Relaxed structures: FeCrO4

A uniaxial stress strained a sheet of FeCrO4 in its plane, at right angles to a shortest lattice vector. Positive strain is tensile. The atoms and the rest of the lattice relaxed, so that the only stress is the imposed one.

A sheet of FeCrO4, -3% uniaxial strain in its plane, at right angles to a shortest lattice vector, spin-polarized, relaxed in PBEsol (VASP):
6
Lattice="4.7779 0 0 0 2.8657 0 0 0 14.916" pbc="T T F"
O 1.625 0 6.51
O 3.987 1.433 6.495
Cr 0 0 7.458
Fe 2.389 1.433 7.458
O 3.153 0 8.406
O 0.791 1.433 8.421

A sheet of FeCrO4, -1.5% uniaxial strain in its plane, at right angles to a shortest lattice vector, spin-polarized, relaxed in PBEsol (VASP):
6
Lattice="4.8518 0 0 0 2.8422 0 0 0 14.916" pbc="T T F"
O 1.648 0 6.51
O 4.046 1.421 6.502
Cr 0 0 7.458
Fe 2.426 1.421 7.458
O 3.204 0 8.406
O 0.806 1.421 8.414

A sheet of FeCrO4, +1.5% uniaxial strain in its plane, at right angles to a shortest lattice vector, spin-polarized, relaxed in PBEsol (VASP):
6
Lattice="4.9995 0 0 0 2.7951 0 0 0 14.916" pbc="T T F"
O 1.691 0 6.511
O 4.159 1.398 6.513
Cr 0 0 7.458
Fe 2.5 1.398 7.458
O 3.309 0 8.405
O 0.84 1.398 8.403

A sheet of FeCrO4, +3% uniaxial strain in its plane, at right angles to a shortest lattice vector, spin-polarized, relaxed in PBEsol (VASP):
6
Lattice="5.0734 0 0 0 2.7778 0 0 0 14.916" pbc="T T F"
O 1.714 0 6.515
O 4.215 1.389 6.519
Cr 0 0 7.458
Fe 2.537 1.389 7.458
O 3.36 0 8.401
O 0.859 1.389 8.397

A sheet of FeCrO4, +3% uniaxial strain in its plane, at right angles to a shortest lattice vector, other dimensions held, spin-polarized, relaxed in PBEsol (VASP):
6
Lattice="5.0734 0 0 0 2.818 0 0 0 14.916" pbc="T T F"
O 1.72 0 6.526
O 4.22 1.409 6.533
Cr 0 0 7.458
Fe 2.537 1.409 7.458
O 3.354 0 8.39
O 0.854 1.409 8.383
